Relaxed structures: SnSeS

Films of SnSeS with (110) faces were cut to different thicknesses. Each has the bulk's composition, and bare surfaces. Indices refer to the conventional cell of the ordered crystal (Imma). On the cubic axes of the simpler crystal in which Se and S aren't told apart, (110) is of the type {100}. The in-plane lattice was held at the bulk's, and all atoms relaxed.

SnSeS (Imma), relaxed in r2SCAN (VASP):
{"group": "Imma", "cell": {"a": 7.471, "b": 7.69, "c": 10.625}, "sites": [["S", "8h", 0, 0.016, 0.7437], ["Se", "8i", 0.2447, 0.25, 0.0045], ["Sn", "4b", 0, 0, 0.5], ["Sn", "4d", 0.25, 0.25, 0.75]]}

The (110) surface of SnSeS (Imma), 5.3 Å film, relaxed in r2SCAN (VASP):
12
Lattice="7.5463 0.0095 0 -0.0815 7.5459 0 0 0 15.8042" pbc="T T F"
Se 5.773 3.645 6.276
Se 1.82 7.449 6.342
S 1.823 3.684 6.514
S 5.869 7.429 6.521
Sn 0.102 1.946 6.824
Sn 0.052 5.385 6.823
Sn 2.097 7.44 8.98
Sn 5.537 7.431 8.981
S 3.897 1.636 9.29
S 0.046 5.717 9.284
Se 0.115 1.669 9.462
Se 3.81 5.585 9.528

The (110) surface of SnSeS (Imma), 8.0 Å film, relaxed in r2SCAN (VASP):
18
Lattice="7.5463 0.0095 0 -0.0815 7.5459 0 0 0 18.4635" pbc="T T F"
Se 5.809 3.676 6.213
S 1.828 3.714 6.423
Se 1.856 7.476 6.471
S 5.891 7.46 6.666
Sn 0.125 1.956 6.803
Sn 0.076 5.428 6.791
Se 3.84 5.464 9.034
S 3.909 1.65 9.17
Sn 1.952 7.403 9.232
Sn 5.725 7.408 9.232
S 0.076 5.611 9.293
Se 0.145 1.797 9.429
Sn 3.909 1.833 11.673
Sn 3.86 5.305 11.661
S 5.559 7.356 11.797
S 2.157 3.547 12.041
Se 2.047 7.33 11.993
Se 5.722 3.594 12.251

The (110) surface of SnSeS (Imma), 10.6 Å film, relaxed in r2SCAN (VASP):
24
Lattice="7.5463 0.0095 0 -0.0815 7.5459 0 0 0 21.1228" pbc="T T F"
Se 5.814 3.648 6.165
S 1.833 3.701 6.434
Se 1.853 7.453 6.445
S 5.869 7.434 6.656
Sn 0.128 1.931 6.766
Sn 0.066 5.408 6.769
Se 3.838 5.444 9.167
Sn 1.971 7.379 9.22
Sn 5.701 7.39 9.216
S 3.906 1.617 9.287
S 0.067 5.603 9.262
Se 0.146 1.757 9.381
Se 5.84 3.598 11.742
S 5.654 7.355 11.836
Sn 3.94 1.665 11.906
S 2.139 3.555 11.861
Sn 3.893 5.481 11.903
Se 1.935 7.324 11.956
Sn 1.945 3.552 14.354
Sn 6.014 3.581 14.357
S 3.982 1.833 14.466
S 0.216 5.298 14.688
Se 3.968 5.364 14.678
Se 0.197 1.732 14.958
